Relaxed structures: Ga5ScN6

In Ga5ScN6, a fraction x of the Ga atoms was replaced by In. Every composition used one cell of 12 atoms with 5 of these sites, and the atoms and the lattice relaxed.

Ga5ScN6 (Pmm2), relaxed in HSE06 (VASP):
{"group": "Pmm2", "cell": {"a": 3.223, "b": 9.728, "c": 4.542}, "sites": [["Ga", "1a", 0, 0, 0.998], ["Ga", "2g", 0, 0.3259, 0.0013], ["Ga", "2h", 0.5, 0.1618, 0.4975], ["N", "1b", 0, 0.5, 0.7805], ["N", "1c", 0.5, 0, 0.2451], ["N", "2g", 0, 0.1636, 0.7448], ["N", "2h", 0.5, 0.3219, 0.244], ["Sc", "1d", 0.5, 0.5, 0.5013]]}

InGa4ScN6 (Pmm2), relaxed in PBEsol (Quantum ESPRESSO):
{"group": "Pmm2", "cell": {"a": 3.268, "b": 9.85, "c": 4.639}, "sites": [["Ga", "2g", 0, 0.3327, 0.9994], ["Ga", "2h", 0.5, 0.1708, 0.4989], ["In", "1a", 0, 0, 0.9982], ["N", "1b", 0, 0.5, 0.7705], ["N", "1c", 0.5, 0, 0.2905], ["N", "2g", 0, 0.179, 0.7343], ["N", "2h", 0.5, 0.3265, 0.2376], ["Sc", "1d", 0.5, 0.5, 0.5003]]}

InGa4ScN6 (Pmm2), relaxed in r2SCAN (VASP):
{"group": "Pmm2", "cell": {"a": 3.278, "b": 9.88, "c": 4.657}, "sites": [["Ga", "2g", 0, 0.3324, 0.9994], ["Ga", "2h", 0.5, 0.1708, 0.4987], ["In", "1a", 0, 0, 0.9982], ["N", "1b", 0, 0.5, 0.7731], ["N", "1c", 0.5, 0, 0.2914], ["N", "2g", 0, 0.1794, 0.7336], ["N", "2h", 0.5, 0.3257, 0.2366], ["Sc", "1d", 0.5, 0.5, 0.5006]]}

In3Ga2ScN6 (Pmm2), relaxed in PBEsol (Quantum ESPRESSO):
{"group": "Pmm2", "cell": {"a": 3.382, "b": 10.233, "c": 4.771}, "sites": [["Ga", "2h", 0.5, 0.162, 0.4969], ["In", "1a", 0, 0, 0.9986], ["In", "2g", 0, 0.3266, 0.9999], ["N", "1b", 0, 0.5, 0.7476], ["N", "1c", 0.5, 0, 0.275], ["N", "2g", 0, 0.1637, 0.7173], ["N", "2h", 0.5, 0.323, 0.2751], ["Sc", "1d", 0.5, 0.5, 0.5006]]}

In3Ga2ScN6 (Pmm2), relaxed in r2SCAN (VASP):
{"group": "Pmm2", "cell": {"a": 3.397, "b": 10.276, "c": 4.797}, "sites": [["Ga", "2h", 0.5, 0.1617, 0.4964], ["In", "1a", 0, 0, 0.9982], ["In", "2g", 0, 0.3259, 0.0001], ["N", "1b", 0, 0.5, 0.7499], ["N", "1c", 0.5, 0, 0.2752], ["N", "2g", 0, 0.1635, 0.716], ["N", "2h", 0.5, 0.3222, 0.2751], ["Sc", "1d", 0.5, 0.5, 0.5013]]}

In4GaScN6 (Pmm2), relaxed in PBEsol (Quantum ESPRESSO):
{"group": "Pmm2", "cell": {"a": 3.444, "b": 10.361, "c": 4.864}, "sites": [["Ga", "1a", 0, 0, 0.9945], ["In", "2g", 0, 0.3303, 0.0004], ["In", "2h", 0.5, 0.1597, 0.4976], ["N", "1b", 0, 0.5, 0.7431], ["N", "1c", 0.5, 0, 0.2104], ["N", "2g", 0, 0.154, 0.7625], ["N", "2h", 0.5, 0.3349, 0.2631], ["Sc", "1d", 0.5, 0.5, 0.5049]]}

In5ScN6 (Pmm2), relaxed in HSE06 (VASP):
{"group": "Pmm2", "cell": {"a": 3.518, "b": 10.534, "c": 4.959}, "sites": [["In", "1a", 0, 0, 0.0002], ["In", "2g", 0, 0.3358, 0.9999], ["In", "2h", 0.5, 0.1682, 0.4995], ["N", "1b", 0, 0.5, 0.7358], ["N", "1c", 0.5, 0, 0.2517], ["N", "2g", 0, 0.1676, 0.7514], ["N", "2h", 0.5, 0.3381, 0.2545], ["Sc", "1d", 0.5, 0.5, 0.5019]]}

In5ScN6 (Pmm2), relaxed in PBEsol (Quantum ESPRESSO):
{"group": "Pmm2", "cell": {"a": 3.51, "b": 10.505, "c": 4.945}, "sites": [["In", "1a", 0, 0, 0.0003], ["In", "2g", 0, 0.3364, 0.9998], ["In", "2h", 0.5, 0.1686, 0.4996], ["N", "1b", 0, 0.5, 0.7336], ["N", "1c", 0.5, 0, 0.2522], ["N", "2g", 0, 0.1678, 0.7517], ["N", "2h", 0.5, 0.3388, 0.2548], ["Sc", "1d", 0.5, 0.5, 0.5021]]}

In5ScN6 (Pmm2), relaxed in r2SCAN (VASP):
{"group": "Pmm2", "cell": {"a": 3.53, "b": 10.568, "c": 4.975}, "sites": [["In", "1a", 0, 0, 0.0001], ["In", "2g", 0, 0.336, 0.9999], ["In", "2h", 0.5, 0.1683, 0.4995], ["N", "1b", 0, 0.5, 0.7352], ["N", "1c", 0.5, 0, 0.2517], ["N", "2g", 0, 0.1677, 0.7514], ["N", "2h", 0.5, 0.3383, 0.2547], ["Sc", "1d", 0.5, 0.5, 0.502]]}
